BAlAsBi (P3m1)

This crystal was built from GaAlAsSb (P3m1; itself made from AlAs by substitution) by replacing Ga by B, then replacing Sb by Bi.

VASP relaxed the cell in PBEsol, with PBE PAW potentials (B, Al, As, Bi_d), a 520 eV cutoff, Gaussian smearing of 0.1 eV. A copy was also relaxed with the machine-learned potential PET-OMat-S and LDA (GPAW).

Computing times, on virtual CPUs of a shared server
Method | k-points | One run
PBEsol (VASP) | 11×11×5 | not given
LDA (GPAW) | 11×11×5 | 1.7 min on 2 CPUs
r2SCAN (GPAW) | 11×11×5 | 2.5 min on 4 CPUs
HSE06 (VASP) | 6×6×3 | not given
PET-OMat-S | n/a | under 1 s on 1 CPU
One run is the wall time to compute the 4-atom cell from scratch, at fixed geometry with those k-points, plus any analysis of its bands, orbitals and charges, which differs between methods.

The cell's proportions changed by 41% as it relaxed. A machine-learned potential finds that this structure, once disturbed, distorts and gains at least 33 meV per atom. The density of states is a broadened average over interpolated bands, and can be 20% or more from the value at the Fermi level itself. The Fermi velocity is from interpolated bands, which at times puts it 10 to 20% too low.

The crystal is trigonal, P3m1 (No. 156), with a = 3.339 Å, c = 8.345 Å. Its sites are Al 1c (2/3, 1/3, 0.595); B 1b (1/3, 2/3, 0.978); As 1c (2/3, 1/3, 0.905); Bi 1b (1/3, 2/3, 0.275).

Formation energy (eV/atom): PBEsol gives 0.295, PET-OMat-S gives 0.308, LDA gives 0.292
Volume per atom (Å³): PBEsol gives 20.14, PET-OMat-S gives 21.23, LDA gives 19.71
Density of states at E_F (states/eV per atom): PBEsol gives 0.37, LDA gives 0.37
Highest phonon at Γ (cm⁻¹): PBEsol gives 706, PET-OMat-S gives 673
Mean Fermi velocity (10⁵ m/s): PBEsol gives 8.9, LDA gives 8.8

It has no band gap in PBEsol.

At 0 K, PBEsol finds it unstable against strain, though PBEsol in the program GPAW finds no imaginary vibration at the zone centre. In PBEsol it is unstable against its elements.